In4B2N5As (P3m1)

This crystal was derived from In4Ga2N5As (P3m1; itself made from InN by substitution) by replacing Ga by B.

How was it computed?
VASP relaxed the cell in r2SCAN+rVV10, with PBE PAW potentials (B, N, As, In_d), a 520 eV cutoff, Gaussian smearing of 0.1 eV. That geometry also served for the hybrid HSE06 (VASP). A copy was also relaxed with rev-vdW-DF2 (VASP).

Computing times, on virtual CPUs of a shared Intel Xeon server
Method | k-points | One run
r2SCAN+rVV10 (VASP) | 11×11×2 | 4 min on 4 CPUs
rev-vdW-DF2 (VASP) | 11×11×2 | 2.5 min on 4 CPUs
OFR2 (VASP) | 11×11×2 | 6.9 min on 1 CPU
r2SCAN (VASP) | 11×11×2 | 51 min on 1 CPU
HSE06 (VASP) | 10×10×2 | 29 min on 16 CPUs
One run is the wall time to compute the 12-atom cell from scratch, at fixed geometry with those k-points, plus any analysis of its bands, orbitals and charges, which differs between methods. HSE06 (VASP) takes its exact exchange from every second k-point along each axis.

A machine-learned potential finds that this structure, once disturbed, distorts and gains at least 405 meV per atom. HSE06 tends to make a metal's bands too wide and its moments too large, so a GGA is often nearer to measurement. The density of states is a broadened average over interpolated bands, and can be 20% or more from the value at the Fermi level itself.

Where are the atoms?
The crystal is trigonal (P3m1). Its primitive cell in extended XYZ format, in Å:
12
Lattice="3.1307 0 0 -1.5654 2.7113 0 0 0 19.4947" pbc="T T T"
N 1.565 0.904 0.682
N 0 0 12.958
N 1.565 0.904 9.854
N 0 0 18.156
N 1.565 0.904 16.123
B 1.565 0.904 18.727
B 0 0 16.664
As 0 0 4.32
In 0 0 1.711
In 0 0 10.874
In 1.565 0.904 7.718
In 1.565 0.904 13.996

What is known of its stability?
In r2SCAN+rVV10 it is unstable against its elements.

What does the calculation predict?
Property | r2SCAN+rVV10 | HSE06 | rev-vdW-DF2
Formation energy (eV/atom) | 0.104 | n/a | 0.185
Volume per atom (Å³) | 13.79 | n/a | 13.92
Density of states within 0.4 eV of E_F (states/eV per atom) | 0.16 | 0.11 | 0.20

It has no band gap in r2SCAN+rVV10, and the states at the Fermi level are mainly N p and As p. It has none in HSE06 either.